HfNb2Ir9 (P-3m1)

HfNb2Ir9 was built from NbIr3 (Pm-3m) by replacing 33.3% of the Nb by Hf in an ordered pattern.

Method
Structure relaxed by r2SCAN in our DFT code. Relaxed separately: the hybrid HSE06 (our DFT code), PBEsol (our DFT code) and the machine-learned potential SevenNet-0.

Computing times, on virtual CPUs of a shared AMD EPYC server
Method | k-points | One run
r2SCAN (our DFT code) | 7×7×5 | 65 s on 1 CPU
r2SCAN (VASP) | 7×7×5 | not given
PBEsol (our DFT code) | 7×7×5 | 42 s on 1 CPU
revTPSS (VASP) | 7×7×5 | not given
OFR2 (VASP) | 7×7×5 | not given
HSE06 (our DFT code) | 7×7×5 | 43 s on 12 CPUs
SevenNet-0 | n/a | under 1 s on 1 CPU
One run is the wall time to compute the 12-atom cell from scratch, at fixed geometry with those k-points, plus any analysis of its bands, orbitals and charges, which differs between methods.

HSE06 tends to make a metal's bands too wide and its moments too large, so a GGA is often nearer to measurement. The density of states is a broadened average over interpolated bands, and can be 20% or more from the value at the Fermi level itself.

Structure
data_HfNb2Ir9
_symmetry_space_group_name_H-M 'P-3m1'
_symmetry_Int_Tables_number 164
_cell_length_a 5.534
_cell_length_b 5.534
_cell_length_c 6.776
_cell_angle_alpha 90
_cell_angle_beta 90
_cell_angle_gamma 120
loop_
_atom_site_label
_atom_site_fract_x
_atom_site_fract_y
_atom_site_fract_z
Hf1 0 0 0
Nb1 0.6667 0.3333 0.3323
Ir1 0.1682 0.3364 0.3368
Ir2 0 0.5 0

Properties
Property | Method and value
Formation energy (eV/atom) | r2SCAN gives −0.745, HSE06 gives −0.853, PBEsol gives −0.685, SevenNet-0 gives −0.666
Volume per atom (Å³) | r2SCAN gives 14.98, HSE06 gives 14.79, PBEsol gives 14.77, SevenNet-0 gives 15.29
Bulk modulus (GPa) | r2SCAN gives 326, HSE06 gives 341, PBEsol gives 333, SevenNet-0 gives 295
Density of states within 0.4 eV of E_F (states/eV per atom) | r2SCAN gives 0.44, HSE06 gives 0.28, PBEsol gives 0.49
Shear modulus (GPa) | r2SCAN gives 204, HSE06 gives 225, PBEsol gives 206, SevenNet-0 gives 61
Debye temperature from elasticity (K) | r2SCAN gives 435, HSE06 gives 456, PBEsol gives 436, SevenNet-0 gives 243

It has no band gap in r2SCAN, and the states at the Fermi level are mainly Ir d. It has none in HSE06 either.

Stability
At 0 K, PBEsol finds no imaginary vibration at the zone centre. Its r2SCAN energy of mixing from NbIr3 and HfIr3 in the Pm-3m structure is −15 meV/atom.